Relaxed structures: AgPbBr3

In AgPbBr3, a fraction x of the Br atoms was replaced by Cl. Every composition used one cell of 10 atoms with 6 of these sites, and the atoms and the lattice relaxed.

AgPbBr3 (Pm), relaxed in PBEsol:
{"group": "Pm", "cell": {"a": 5.915, "b": 4.42, "c": 7.439, "beta": 113.22}, "sites": [["Ag", "1a", 0.0091, 0, 0.0018], ["Br", "1a", 0.5274, 0, 0.0259], ["Br", "1a", 0.8339, 0, 0.6204], ["Br", "1b", 0.1292, 0.5, 0.2296], ["Pb", "1b", 0.6765, 0.5, 0.3246]]}

AgPbBr3 (Pm), relaxed in HSE06:
{"group": "Pm", "cell": {"a": 6.027, "b": 4.516, "c": 7.56, "beta": 112.6}, "sites": [["Ag", "1a", 0.0162, 0, 0.9976], ["Br", "1a", 0.5315, 0, 0.0345], ["Br", "1a", 0.8294, 0, 0.6145], ["Br", "1b", 0.1247, 0.5, 0.2312], ["Pb", "1b", 0.6743, 0.5, 0.3244]]}

AgPbBr3 (Pm), relaxed in HSEsol:
{"group": "Pm", "cell": {"a": 5.928, "b": 4.439, "c": 7.432, "beta": 112.9}, "sites": [["Ag", "1a", 0.0129, 0, 0.0008], ["Br", "1a", 0.529, 0, 0.0288], ["Br", "1a", 0.8327, 0, 0.617], ["Br", "1b", 0.1273, 0.5, 0.2319], ["Pb", "1b", 0.6744, 0.5, 0.3238]]}

AgPbBr2Cl (Pm), relaxed in PBEsol:
{"group": "Pm", "cell": {"a": 5.92, "b": 4.349, "c": 7.192, "beta": 111.16}, "sites": [["Ag", "1a", 0.952, 0, 0.985], ["Br", "1a", 0.9196, 0, 0.6188], ["Br", "1b", 0.1026, 0.5, 0.2189], ["Cl", "1a", 0.5372, 0, 0.051], ["Pb", "1b", 0.6648, 0.5, 0.3286]]}

AgPbBr2Cl (Pm), relaxed in r2SCAN:
{"group": "Pm", "cell": {"a": 5.986, "b": 4.398, "c": 7.373, "beta": 111.31}, "sites": [["Ag", "1a", 0.9712, 0, 0.9886], ["Br", "1a", 0.8952, 0, 0.6156], ["Br", "1b", 0.1081, 0.5, 0.2262], ["Cl", "1a", 0.5378, 0, 0.0497], ["Pb", "1b", 0.6639, 0.5, 0.3223]]}

AgPbBr2Cl (Pm), relaxed in HSE06:
{"group": "Pm", "cell": {"a": 6.021, "b": 4.456, "c": 7.451, "beta": 111.34}, "sites": [["Ag", "1a", 0.9628, 0, 0.9843], ["Br", "1a", 0.8926, 0, 0.6143], ["Br", "1b", 0.1051, 0.5, 0.2193], ["Cl", "1a", 0.5442, 0, 0.0603], ["Pb", "1b", 0.6714, 0.5, 0.3241]]}

AgPbBr2Cl (Pm), relaxed in HSEsol:
{"group": "Pm", "cell": {"a": 5.906, "b": 4.374, "c": 7.222, "beta": 110.22}, "sites": [["Ag", "1a", 0.9592, 0, 0.9836], ["Br", "1a", 0.9143, 0, 0.6145], ["Br", "1b", 0.0973, 0.5, 0.2166], ["Cl", "1a", 0.5394, 0, 0.0584], ["Pb", "1b", 0.666, 0.5, 0.3292]]}

AgPbBrCl2 (Pm), relaxed in PBEsol (doubtful):
{"group": "Pm", "cell": {"a": 5.648, "b": 4.329, "c": 7.155, "beta": 111.96}, "sites": [["Ag", "1a", 0.0156, 0, 0.9984], ["Br", "1a", 0.525, 0, 0.0202], ["Cl", "1a", 0.8352, 0, 0.6177], ["Cl", "1b", 0.1218, 0.5, 0.2291], ["Pb", "1b", 0.6787, 0.5, 0.3369]]}

AgPbBrCl2 (Pm), relaxed in r2SCAN:
{"group": "Pm", "cell": {"a": 5.736, "b": 4.364, "c": 7.227, "beta": 111.93}, "sites": [["Ag", "1a", 0.0159, 0, 0.9983], ["Br", "1a", 0.5233, 0, 0.0168], ["Cl", "1a", 0.8338, 0, 0.6131], ["Cl", "1b", 0.125, 0.5, 0.239], ["Pb", "1b", 0.6782, 0.5, 0.3351]]}

AgPbBrCl2 (Pm), relaxed in HSE06:
{"group": "Pm", "cell": {"a": 5.731, "b": 4.436, "c": 7.302, "beta": 111.55}, "sites": [["Ag", "1a", 0.0136, 0, 0.9925], ["Br", "1a", 0.5291, 0, 0.0298], ["Cl", "1a", 0.8316, 0, 0.6099], ["Cl", "1b", 0.1205, 0.5, 0.2322], ["Pb", "1b", 0.6815, 0.5, 0.3378]]}

AgPbBrCl2 (Pm), relaxed in HSEsol:
{"group": "Pm", "cell": {"a": 5.677, "b": 4.355, "c": 6.866, "beta": 106.74}, "sites": [["Ag", "1a", 0.0188, 0, 0.9928], ["Br", "1a", 0.5268, 0, 0.0324], ["Cl", "1a", 0.8834, 0, 0.6067], ["Cl", "1b", 0.0824, 0.5, 0.223], ["Pb", "1b", 0.6648, 0.5, 0.3475]]}

Ag2Pb2BrCl5 (Cm), relaxed in r2SCAN:
{"group": "Cm", "cell": {"a": 11.397, "b": 8.696, "c": 6.954, "beta": 106.97}, "sites": [["Ag", "2a", 0.0039, 0, 0.9912], ["Ag", "2a", 0.0139, 0.5, 0.9896], ["Br", "2a", 0.2628, 0, 0.0203], ["Cl", "2a", 0.2666, 0.5, 0.0552], ["Cl", "2a", 0.4338, 0.5, 0.609], ["Cl", "2a", 0.4482, 0, 0.6053], ["Cl", "4b", 0.0429, 0.2485, 0.2241], ["Pb", "4b", 0.3305, 0.2489, 0.3429]]}

Ag2Pb2BrCl5 (Cm), relaxed in HSE06:
{"group": "Cm", "cell": {"a": 11.391, "b": 8.828, "c": 7.297, "beta": 111.72}, "sites": [["Ag", "2a", 0.4893, 0, 0.0099], ["Ag", "2a", 0.498, 0.5, 0.0108], ["Br", "2a", 0.2348, 0.5, 0.9753], ["Cl", "2a", 0.0741, 0.5, 0.3903], ["Cl", "2a", 0.0967, 0, 0.3883], ["Cl", "2a", 0.2307, 0, 0.9433], ["Cl", "4b", 0.44, 0.2527, 0.7733], ["Pb", "4b", 0.1602, 0.2497, 0.6654]]}

Ag2Pb2BrCl5 (Cm), relaxed in HSEsol:
{"group": "Cm", "cell": {"a": 11.247, "b": 8.673, "c": 6.879, "beta": 106.81}, "sites": [["Ag", "2a", 0.0047, 0, 0.9911], ["Ag", "2a", 0.0141, 0.5, 0.9886], ["Br", "2a", 0.264, 0, 0.0265], ["Cl", "2a", 0.267, 0.5, 0.0597], ["Cl", "2a", 0.4343, 0.5, 0.6095], ["Cl", "2a", 0.4472, 0, 0.6049], ["Cl", "4b", 0.0416, 0.2487, 0.2184], ["Pb", "4b", 0.3308, 0.2493, 0.3437]]}

AgPbCl3 (Pm), relaxed in PBEsol:
{"group": "Pm", "cell": {"a": 5.577, "b": 4.309, "c": 7.122, "beta": 111.44}, "sites": [["Ag", "1a", 0.0128, 0, 0.9923], ["Cl", "1a", 0.5359, 0, 0.0441], ["Cl", "1a", 0.8387, 0, 0.6172], ["Cl", "1b", 0.1143, 0.5, 0.2168], ["Pb", "1b", 0.6744, 0.5, 0.3319]]}

AgPbCl3 (Pm), relaxed in HSE06:
{"group": "Pm", "cell": {"a": 5.677, "b": 4.394, "c": 7.187, "beta": 109.57}, "sites": [["Ag", "1a", 0.0156, 0, 0.9863], ["Cl", "1a", 0.5384, 0, 0.0542], ["Cl", "1a", 0.849, 0, 0.6099], ["Cl", "1b", 0.1022, 0.5, 0.2186], ["Pb", "1b", 0.6711, 0.5, 0.3332]]}

AgPbCl3 (Pm), relaxed in HSEsol:
{"group": "Pm", "cell": {"a": 5.569, "b": 4.322, "c": 6.843, "beta": 106.01}, "sites": [["Ag", "1a", 0.0172, 0, 0.9849], ["Cl", "1a", 0.5349, 0, 0.0584], ["Cl", "1a", 0.8905, 0, 0.6049], ["Cl", "1b", 0.0767, 0.5, 0.2099], ["Pb", "1b", 0.657, 0.5, 0.3442]]}
